Relaxed structures: Mo4S7Se

The amount of Br in Mo4S7Se was varied, by putting it in place of one S atom (site 5 of 7) in cells of 48 and 12 atoms. In each cell the atoms and the lattice relaxed.

Br substituting for S (site 5 of 7) in Mo4S7Se (P3m1), 3.57% Br, spin-polarized, relaxed in PBE+D3(BJ) (VASP):
{"group": "P3m1", "cell": {"a": 6.336, "c": 24.41}, "sites": [["Br", "1a", 0, 0, 0.6962], ["Mo", "1a", 0, 0, 0.3736], ["Mo", "1a", 0, 0, 0.8808], ["Mo", "1c", "2/3", "1/3", 0.1269], ["Mo", "1c", "2/3", "1/3", 0.6199], ["Mo", "3d", 0, 0.5, 0.3736], ["Mo", "3d", 0.1667, 0.3333, 0.1269], ["Mo", "3d", 0.1699, 0.3398, 0.6197], ["Mo", "3d", 0.5003, 0.0006, 0.8811], ["S", "1a", 0, 0, 0.063], ["S", "1a", 0, 0, 0.1908], ["S", "1a", 0, 0, 0.5577], ["S", "1c", "2/3", "1/3", 0.3097], ["S", "1c", "2/3", "1/3", 0.4374], ["S", "1c", "2/3", "1/3", 0.9446], ["S", "3d", 0, 0.5, 0.063], ["S", "3d", 0.002, 0.501, 0.5557], ["S", "3d", 0.1665, 0.3329, 0.9443], ["S", "3d", 0.1666, 0.3332, 0.4374], ["S", "3d", 0.1667, 0.3333, 0.3097], ["S", "3d", 0.5, 0, 0.1908], ["S", "3d", 0.5002, 0.0003, 0.6839], ["Se", "1c", "2/3", "1/3", 0.81], ["Se", "3d", 0.1674, 0.3348, 0.8103]]}

Br substituting for S (site 5 of 7) in Mo4S7Se (P3m1), 14.3% Br, relaxed in PBE+D3(BJ) (VASP):
12
Lattice="-1.5854 2.746 0 -1.5854 -2.746 0 0 0 24.938" pbc="T T T"
S -1.585 0.915 1.639
Mo 0 0 3.197
S -1.585 0.915 4.755
S 0 0 7.659
Mo -1.585 0.915 9.217
S 0 0 10.776
S -1.585 0.915 13.718
Mo 0 0 15.244
Br -1.585 0.915 17.207
Se 0 0 20.404
Mo -1.585 0.915 22.133
S 0 0 23.678
